Relaxed structures: Ge12Si19Sb

A second Sb atom was put on Si sites at different distances from the first, in Sb-doped Ge3Si5. All runs used one cell of 32 atoms, in which the atoms and the lattice relaxed.

Ge12Si19Sb (Cm), relaxed in r2SCAN:
{"group": "Cm", "cell": {"a": 13.624, "b": 7.844, "c": 13.601, "beta": 109.64}, "sites": [["Ge", "2a", 0.0265, 0, 0.593], ["Ge", "2a", 0.0297, 0.5, 0.5944], ["Ge", "2a", 0.0322, 0, 0.0969], ["Ge", "2a", 0.0339, 0.5, 0.1004], ["Ge", "2a", 0.2157, 0, 0.6409], ["Ge", "2a", 0.2205, 0.5, 0.6571], ["Ge", "2a", 0.2788, 0.5, 0.3426], ["Ge", "2a", 0.2788, 0, 0.3425], ["Ge", "2a", 0.4684, 0.5, 0.9058], ["Ge", "2a", 0.469, 0.5, 0.4027], ["Ge", "2a", 0.4696, 0, 0.4036], ["Ge", "2a", 0.4839, 0, 0.9107], ["Sb", "2a", 0.2805, 0, 0.8456], ["Si", "2a", 0.2198, 0, 0.1545], ["Si", "2a", 0.2207, 0.5, 0.1567], ["Si", "2a", 0.2808, 0.5, 0.8451], ["Si", "4b", 0.0317, 0.2472, 0.8411], ["Si", "4b", 0.0328, 0.2501, 0.3425], ["Si", "4b", 0.2142, 0.2684, 0.9124], ["Si", "4b", 0.217, 0.2508, 0.4056], ["Si", "4b", 0.282, 0.2515, 0.0968], ["Si", "4b", 0.2833, 0.2541, 0.5903], ["Si", "4b", 0.4672, 0.249, 0.6569], ["Si", "4b", 0.4674, 0.2508, 0.1582]]}

Ge12Si19Sb (Cm), relaxed in PBEsol:
{"group": "Cm", "cell": {"a": 13.605, "b": 7.832, "c": 13.579, "beta": 109.63}, "sites": [["Ge", "2a", 0.0263, 0, 0.5931], ["Ge", "2a", 0.0296, 0.5, 0.5943], ["Ge", "2a", 0.0324, 0, 0.0972], ["Ge", "2a", 0.0339, 0.5, 0.1008], ["Ge", "2a", 0.2156, 0, 0.6406], ["Ge", "2a", 0.2204, 0.5, 0.6571], ["Ge", "2a", 0.2787, 0, 0.3424], ["Ge", "2a", 0.2787, 0.5, 0.3425], ["Ge", "2a", 0.4684, 0.5, 0.906], ["Ge", "2a", 0.469, 0.5, 0.4026], ["Ge", "2a", 0.4695, 0, 0.4033], ["Ge", "2a", 0.4845, 0, 0.9109], ["Sb", "2a", 0.2808, 0, 0.8457], ["Si", "2a", 0.2199, 0, 0.1545], ["Si", "2a", 0.2207, 0.5, 0.1564], ["Si", "2a", 0.2809, 0.5, 0.845], ["Si", "4b", 0.0316, 0.2467, 0.8408], ["Si", "4b", 0.0329, 0.2501, 0.3425], ["Si", "4b", 0.2141, 0.2686, 0.9125], ["Si", "4b", 0.2169, 0.2508, 0.4056], ["Si", "4b", 0.2821, 0.2514, 0.0969], ["Si", "4b", 0.2834, 0.2543, 0.5902], ["Si", "4b", 0.4671, 0.2488, 0.6569], ["Si", "4b", 0.4673, 0.2509, 0.1583]]}

Ge6Si9Sb (P1), close pair, relaxed in r2SCAN:
32
Lattice="-6.8586 3.9458 -0.0158 -6.8484 -3.9281 -0.0022 4.586 -0.0281 12.9216" pbc="T T T"
Si -3.534 -1.812 1.105
Ge -6.628 -0.017 1.113
Sb -3.529 1.821 1.127
Ge 0.009 0.014 1.197
Si -5.678 -1.986 2.064
Si -2.201 -0.16 2.083
Sb -9.045 0.18 2.069
Si -5.893 1.992 2.13
Si -5.732 -1.97 4.434
Ge -2.251 -0.033 4.478
Si -5.767 1.952 4.471
Ge -9.107 -0.007 4.692
Ge -4.593 -0.009 5.237
Si -7.938 -2.01 5.298
Ge -11.488 0.002 5.251
Si -7.959 1.987 5.331
Si -1.156 -1.976 7.693
Ge -4.535 -0.01 7.698
Ge 2.313 -0.02 7.719
Si -1.159 1.945 7.673
Si -3.381 -1.977 8.474
Ge -6.875 0 8.465
Ge -0.018 -0.017 8.471
Si -3.389 1.959 8.474
Si -3.407 -1.982 10.828
Si 0.039 -0.025 10.85
Si -3.443 1.965 10.844
Si -6.828 0.021 10.871
Si -5.687 -1.968 11.453
Ge -9.124 -0.005 11.632
Ge -2.255 -0.002 11.592
Si -5.697 1.98 11.64

Ge6Si9Sb (P1), close pair, relaxed in PBEsol:
32
Lattice="-6.8532 3.947 -0.0173 -6.8396 -3.9235 -0.0055 4.5858 -0.0271 12.8844" pbc="T T T"
Si -3.536 -1.804 1.097
Ge -6.61 -0.018 1.098
Sb -3.519 1.817 1.132
Ge 0.016 0.019 1.183
Si -5.672 -1.985 2.061
Si -2.187 -0.169 2.079
Sb -9.032 0.191 2.057
Si -5.891 1.997 2.12
Si -5.727 -1.963 4.422
Ge -2.248 -0.032 4.469
Si -5.762 1.953 4.457
Ge -9.099 -0.003 4.681
Ge -11.482 0.009 5.227
Ge -4.589 -0.004 5.22
Si -7.928 -2.006 5.279
Si -7.95 1.991 5.314
Si -1.151 -1.974 7.673
Ge -4.526 -0.007 7.677
Ge 2.316 -0.02 7.698
Si -1.156 1.946 7.653
Si -3.373 -1.973 8.444
Ge -6.865 0.004 8.436
Ge -0.015 -0.014 8.446
Si -3.382 1.961 8.445
Si -3.401 -1.978 10.794
Si -6.816 0.028 10.84
Si 0.043 -0.022 10.824
Si -3.442 1.969 10.809
Si -5.677 -1.96 11.42
Ge -2.253 0.003 11.546
Ge -9.112 0.002 11.584
Si -5.69 1.986 11.6

Ge6Si9Sb (P1), middle pair, relaxed in r2SCAN:
32
Lattice="-6.8355 3.9362 -0.0119 -6.8597 -3.9781 -0.0167 4.592 0.0217 12.8929" pbc="T T T"
Si -3.336 -1.822 1.038
Ge -0.1 -0.169 1.127
Ge -6.762 0.133 1.067
Si -3.513 1.808 1.099
Sb -5.693 -2.034 2.031
Sb -9.189 -0.049 1.988
Si -2.309 0.011 2.005
Si -5.656 1.979 2.058
Ge -2.242 0.001 4.428
Si -5.719 1.965 4.425
Si -5.722 -1.975 4.609
Ge -9.077 -0.008 4.633
Si -7.964 -2.027 5.299
Ge -11.447 -0.055 5.255
Ge -4.563 0.018 5.25
Si -7.925 1.996 5.283
Si -1.151 -1.967 7.667
Ge -4.515 -0.001 7.7
Ge 2.323 0.012 7.725
Si -1.141 1.977 7.676
Si -3.383 -1.986 8.461
Ge -6.859 -0.017 8.459
Ge -0.014 0.002 8.469
Si -3.37 1.97 8.453
Si -3.44 -1.992 10.83
Si -3.417 1.978 10.795
Si -6.791 -0.014 10.878
Si 0.055 0.011 10.86
Ge -2.259 0.001 11.527
Si -5.697 -2.008 11.61
Ge -9.112 -0.04 11.552
Si -5.662 1.981 11.572

Ge6Si9Sb (P1), middle pair, relaxed in PBEsol:
32
Lattice="-6.827 3.9375 -0.0113 -6.8469 -3.9718 -0.0173 4.5849 0.0213 12.8592" pbc="T T T"
Si -3.335 -1.822 1.036
Ge -0.097 -0.173 1.118
Ge -6.751 0.149 1.054
Si -3.508 1.804 1.094
Sb -5.695 -2.023 2.025
Sb -9.176 -0.047 1.984
Si -2.303 0.013 2.005
Si -5.642 1.987 2.061
Ge -2.237 0.001 4.419
Si -5.711 1.965 4.419
Si -5.712 -1.97 4.601
Ge -9.064 -0.003 4.627
Ge -11.433 -0.049 5.239
Ge -4.555 0.022 5.239
Si -7.952 -2.024 5.285
Si -7.912 2.001 5.272
Si -1.147 -1.965 7.65
Ge -4.507 0.001 7.687
Ge 2.321 0.012 7.707
Si -1.14 1.978 7.659
Si -3.375 -1.982 8.437
Ge -6.849 -0.012 8.436
Ge -0.014 0.004 8.447
Si -3.366 1.974 8.428
Si -3.435 -1.988 10.8
Si 0.059 0.012 10.836
Si -3.415 1.982 10.765
Si -6.777 -0.01 10.852
Ge -9.097 -0.032 11.511
Ge -2.257 0.004 11.482
Si -5.655 1.981 11.539
Si -5.686 -2 11.577

Ge6Si9Sb (C2/m), far pair, relaxed in r2SCAN:
{"group": "C2/m", "cell": {"a": 13.728, "b": 7.903, "c": 13.666, "beta": 109.86}, "sites": [["Ge", "4i", 0.0293, 0.5, 0.3439], ["Ge", "4i", 0.0339, 0, 0.3594], ["Ge", "4i", 0.2165, 0.5, 0.9008], ["Ge", "4i", 0.2192, 0.5, 0.4037], ["Ge", "4i", 0.2228, 0, 0.4058], ["Ge", "4i", 0.233, 0, 0.9092], ["Sb", "4i", 0.0296, 0, 0.846], ["Si", "4i", 0.0302, 0.5, 0.8421], ["Si", "8j", 0.0338, 0.2547, 0.5918], ["Si", "8j", 0.0365, 0.2723, 0.0912], ["Si", "8j", 0.2172, 0.2495, 0.6565], ["Si", "8j", 0.2183, 0.2484, 0.1594]]}

Ge6Si9Sb (C2/m), far pair, relaxed in PBEsol:
{"group": "C2/m", "cell": {"a": 13.71, "b": 7.891, "c": 13.641, "beta": 109.88}, "sites": [["Ge", "4i", 0.0293, 0.5, 0.344], ["Ge", "4i", 0.0339, 0, 0.3598], ["Ge", "4i", 0.2165, 0.5, 0.9008], ["Ge", "4i", 0.2193, 0.5, 0.4037], ["Ge", "4i", 0.2228, 0, 0.4056], ["Ge", "4i", 0.2334, 0, 0.9092], ["Sb", "4i", 0.0297, 0, 0.8461], ["Si", "4i", 0.0303, 0.5, 0.842], ["Si", "8j", 0.034, 0.255, 0.5918], ["Si", "8j", 0.0367, 0.2725, 0.0912], ["Si", "8j", 0.217, 0.2494, 0.6563], ["Si", "8j", 0.2184, 0.2479, 0.1598]]}
